TaMoNbWN4 (Pmm2)

TaMoNbWN4 was derived from Ta2NbWN4 (Pmm2; itself made from NbN by substitution) by making a 1 + 1 superlattice of Ta and Mo (010) planes (on the ordered crystal's own axes).

Method
Structure relaxed by r2SCAN in the program VASP. Relaxed separately: PBE (Quantum ESPRESSO) and the machine-learned potential MACE-MPA-0.

Computing times, on virtual CPUs of a shared server
Method | k-points | One run
r2SCAN (VASP) | 13×13×4 | not given
r2SCAN (GPAW) | 13×13×4 | 5.4 min on 8 CPUs
PBE (Quantum ESPRESSO) | 13×13×4 | not given
r2SCAN+rVV10 (VASP) | 13×13×4 | not given
MACE-MPA-0 | n/a | under 1 s on 1 CPU
One run is the wall time to compute the 8-atom cell from scratch, at fixed geometry with those k-points, plus any analysis of its bands, orbitals and charges, which differs between methods.

The density of states is a broadened average over interpolated bands, and can be 20% or more from the value at the Fermi level itself.

Structure
The crystal is orthorhombic (Pmm2). Its primitive cell in POSCAR format:
TaMoNbWN4
1.0
0 2.8691 0
0 0 2.907
10.0727 0 0
N Nb Mo Ta W
4 1 1 1 1
Direct
0 0.5 0.0836
0 0 0.3367
0 0.5 0.5847
0 0 0.8296
0.5 0.5 0.9174
0.5 0 0.164
0.5 0.5 0.4169
0.5 0 0.6672

Stability
At 0 K, MACE-MPA-0 finds no imaginary vibration in a supercell of 32 atoms.

Properties
Formation energy (eV/atom): r2SCAN gives −0.853, PBE gives −0.705, MACE-MPA-0 gives −0.671
Volume per atom (Å³): r2SCAN gives 10.50, PBE gives 10.59, MACE-MPA-0 gives 10.41
Bulk modulus (GPa): MACE-MPA-0 gives 397
Density of states within 0.4 eV of E_F (states/eV per atom): r2SCAN gives 0.38, PBE gives 0.40

It has no band gap in r2SCAN, and the states at the Fermi level are mainly Mo d and W d.